CaFeBi2O6 (R3)

The starting structure is a calculated one from the Alexandria database (agm004954165).

We optimised the atoms and lattice with plane-wave r2SCAN in VASP, keeping the symmetry. For comparison we relaxed it with PBEsol (VASP) and the machine-learned potential PET-OMat-S.

Computing times, on virtual CPUs of a shared Intel Xeon server
Method | k-points | One run
r2SCAN (VASP) | 5×5×5 | 5.4 min on 2 CPUs
PBEsol (VASP) | 5×5×5 | 4.2 min on 1 CPU
LAK (VASP) | 5×5×5 | 6.4 min on 2 CPUs
OFR2 (VASP) | 5×5×5 | 2.8 min on 2 CPUs
CAM-B3LYP (VASP) | 3×3×3 | 5.1 min on 12 CPUs
HSE06 (VASP) | 3×3×3 | 5.7 min on 12 CPUs
PET-OMat-S | n/a | under 1 s on 1 CPU
One run is the wall time to compute the 10-atom cell from scratch, at fixed geometry with those k-points, plus any analysis of its bands, orbitals and charges, which differs between methods.

A machine-learned potential finds that this structure, once disturbed, distorts and gains at least 11 meV per atom. r2SCAN often misses the gap of magnetic compounds like this one. Optical values are for the mean permittivity over polarisations, from direct transitions, broadened by 0.1 eV or more, and lack excitons, local fields and phonons. They have a k-mesh of their own (8×8×8), which can leave them a few per cent off. In tests on transparent crystals, the index at 589 nm was typically 11% too high in PBEsol and 6% too high in r2SCAN. Where d or f shells are partly filled, semilocal DFT can put their empty levels several eV too low, or make an insulator a metal, and the spectrum is then far off. Bulk CaFeBi2O6 was computed with parallel spins. At its relaxed geometry under PBEsol, one antiparallel start ends about 45 meV per magnetic atom higher, and no other order was tried.

Property | Method and value
Formation energy (eV/atom) | r2SCAN gives −1.668, PBEsol gives −1.629
Spin moment per atom (μB) | r2SCAN gives 0.20, PBEsol gives 0.20
Volume per atom (Å³) | r2SCAN gives 13.21, PBEsol gives 12.99, PET-OMat-S gives 14.41
Reflectance at 589 nm (%) | r2SCAN gives 21.6, PBEsol gives 24.4

It has no band gap in r2SCAN. PBEsol+DMFT in the program w2dynamics has no result, as its Monte Carlo chains stayed in different states.

At 0 K, PET-OMat-S finds it unstable, with imaginary vibration in a supercell of 80 atoms (down to 121i cm⁻¹).

The crystal is trigonal (R3). Its primitive cell in POSCAR format:
CaFeBi2O6
1.0
2.8414 1.6405 4.7238
-2.8414 1.6405 4.7238
0 -3.2809 4.7238
O Ca Fe Bi
6 1 1 2
Direct
0.1694 0.6783 0.3549
0.6783 0.3549 0.1694
0.3549 0.1694 0.6783
0.6315 0.797 0.234
0.797 0.234 0.6315
0.234 0.6315 0.797
0.9981 0.9981 0.9981
0.4847 0.4847 0.4847
0.7763 0.7763 0.7763
0.2724 0.2724 0.2724